Relaxed structures: InGa2TeSe2

One point defect at a time was put into InGa2TeSe2: Ga vacancy (next to 1 In and 3 Te); Ga vacancy (next to 1 In and 3 Se). The perfect cell has 48 atoms. Its lattice was held, and the atoms relaxed.

InGa2TeSe2 (P3m1), relaxed in rVV10:
{"group": "P3m1", "cell": {"a": 4.051, "c": 24.695}, "sites": [["Ga", "1a", 0, 0, 0.3883], ["Ga", "1b", "1/3", "2/3", 0.6174], ["Ga", "1c", "2/3", "1/3", 0.0442], ["Ga", "1c", "2/3", "1/3", 0.9437], ["In", "1a", 0, 0, 0.2802], ["In", "1b", "1/3", "2/3", 0.725], ["Se", "1a", 0, 0, 0.7783], ["Se", "1b", "1/3", "2/3", 0.8998], ["Se", "1c", "2/3", "1/3", 0.2269], ["Se", "1c", "2/3", "1/3", 0.4327], ["Te", "1a", 0, 0, 0.5636], ["Te", "1b", "1/3", "2/3", 0.0978]]}

A neutral Ga vacancy (next to 1 In and 3 Te) in InGa2TeSe2 (P3m1), 48-atom cell, relaxed in r2SCAN+D3(BJ):
{"group": "P3m1", "cell": {"a": 7.908, "c": 24.915}, "sites": [["Ga", "1b", "1/3", "2/3", 0.6086], ["Ga", "1c", "2/3", "1/3", 0.0567], ["Ga", "1c", "2/3", "1/3", 0.9591], ["Ga", "3d", 0.0094, 0.5047, 0.3799], ["Ga", "3d", 0.1664, 0.3328, 0.0577], ["Ga", "3d", 0.1668, 0.3336, 0.9599], ["Ga", "3d", 0.3345, 0.1672, 0.6086], ["In", "1a", 0, 0, 0.3175], ["In", "1b", "1/3", "2/3", 0.7138], ["In", "3d", 0.01, 0.505, 0.2754], ["In", "3d", 0.3343, 0.1671, 0.7139], ["Se", "1a", 0, 0, 0.1006], ["Se", "1b", "1/3", "2/3", 0.2186], ["Se", "1c", "2/3", "1/3", 0.5644], ["Se", "1c", "2/3", "1/3", 0.7667], ["Se", "3d", 0.1663, 0.3325, 0.5657], ["Se", "3d", 0.1666, 0.3332, 0.7661], ["Se", "3d", 0.2979, 0.1489, 0.2401], ["Se", "3d", 0.5009, 0.0019, 0.1001], ["Te", "1a", 0, 0, 0.9076], ["Te", "1b", "1/3", "2/3", 0.4371], ["Te", "3d", 0.0007, 0.5003, 0.9071], ["Te", "3d", 0.303, 0.1515, 0.4171]]}

A neutral Ga vacancy (next to 1 In and 3 Te) in InGa2TeSe2 (P3m1), 48-atom cell, relaxed in rVV10:
{"group": "P3m1", "cell": {"a": 8.103, "c": 24.695}, "sites": [["Ga", "1b", "1/3", "2/3", 0.6074], ["Ga", "1c", "2/3", "1/3", 0.0582], ["Ga", "1c", "2/3", "1/3", 0.9576], ["Ga", "3d", 0.0043, 0.5021, 0.3814], ["Ga", "3d", 0.1664, 0.3328, 0.0593], ["Ga", "3d", 0.1669, 0.3338, 0.9584], ["Ga", "3d", 0.3346, 0.1673, 0.6073], ["In", "1a", 0, 0, 0.3157], ["In", "1b", "1/3", "2/3", 0.7158], ["In", "3d", 0.0052, 0.5026, 0.2735], ["In", "3d", 0.3343, 0.1672, 0.7158], ["Se", "1a", 0, 0, 0.1035], ["Se", "1b", "1/3", "2/3", 0.2176], ["Se", "1c", "2/3", "1/3", 0.5615], ["Se", "1c", "2/3", "1/3", 0.77], ["Se", "3d", 0.1663, 0.3326, 0.563], ["Se", "3d", 0.1665, 0.333, 0.7693], ["Se", "3d", 0.2988, 0.1494, 0.2356], ["Se", "3d", 0.5011, 0.0021, 0.103], ["Te", "1a", 0, 0, 0.9046], ["Te", "1b", "1/3", "2/3", 0.4379], ["Te", "3d", 0.0006, 0.5003, 0.9041], ["Te", "3d", 0.3033, 0.1516, 0.4213]]}

A neutral Ga vacancy (next to 1 In and 3 Se) in InGa2TeSe2 (P3m1), 48-atom cell, spin-polarized, relaxed in r2SCAN+D3(BJ):
{"group": "P3m1", "cell": {"a": 7.908, "c": 24.915}, "sites": [["Ga", "1b", "1/3", "2/3", 0.0511], ["Ga", "1b", "1/3", "2/3", 0.9533], ["Ga", "1c", "2/3", "1/3", 0.3872], ["Ga", "3d", 0.1662, 0.3325, 0.3879], ["Ga", "3d", 0.3339, 0.167, 0.0512], ["Ga", "3d", 0.3342, 0.1671, 0.9534], ["Ga", "3d", 0.5008, 0.0016, 0.6141], ["In", "1a", 0, 0, 0.6718], ["In", "1c", "2/3", "1/3", 0.2823], ["In", "3d", 0.0059, 0.5029, 0.719], ["In", "3d", 0.1666, 0.3333, 0.283], ["Se", "1a", 0, 0, 0.2305], ["Se", "1b", "1/3", "2/3", 0.5714], ["Se", "1b", "1/3", "2/3", 0.7738], ["Se", "1c", "2/3", "1/3", 0.0945], ["Se", "3d", 0.0006, 0.5003, 0.2303], ["Se", "3d", 0.1666, 0.3332, 0.094], ["Se", "3d", 0.2934, 0.1467, 0.7536], ["Se", "3d", 0.3126, 0.1563, 0.5853], ["Te", "1a", 0, 0, 0.4409], ["Te", "1c", "2/3", "1/3", 0.9002], ["Te", "3d", 0.1664, 0.3328, 0.9011], ["Te", "3d", 0.5005, 0.001, 0.4402]]}

A neutral Ga vacancy (next to 1 In and 3 Se) in InGa2TeSe2 (P3m1), 48-atom cell, spin-polarized, relaxed in rVV10:
{"group": "P3m1", "cell": {"a": 8.103, "c": 24.695}, "sites": [["Ga", "1b", "1/3", "2/3", 0.0531], ["Ga", "1b", "1/3", "2/3", 0.9521], ["Ga", "1c", "2/3", "1/3", 0.3884], ["Ga", "3d", 0.166, 0.3321, 0.3893], ["Ga", "3d", 0.334, 0.167, 0.0533], ["Ga", "3d", 0.3343, 0.1671, 0.9523], ["Ga", "3d", 0.5024, 0.0048, 0.6124], ["In", "1a", 0, 0, 0.671], ["In", "1c", "2/3", "1/3", 0.2802], ["In", "3d", 0.0016, 0.5008, 0.7208], ["In", "3d", 0.1666, 0.3331, 0.281], ["Se", "1a", 0, 0, 0.2271], ["Se", "1b", "1/3", "2/3", 0.5694], ["Se", "1b", "1/3", "2/3", 0.775], ["Se", "1c", "2/3", "1/3", 0.0981], ["Se", "3d", 0.0007, 0.5004, 0.227], ["Se", "3d", 0.1666, 0.3331, 0.0976], ["Se", "3d", 0.2931, 0.1465, 0.7575], ["Se", "3d", 0.3143, 0.1571, 0.5808], ["Te", "1a", 0, 0, 0.4439], ["Te", "1c", "2/3", "1/3", 0.8976], ["Te", "3d", 0.1662, 0.3325, 0.8987], ["Te", "3d", 0.5005, 0.0009, 0.4427]]}
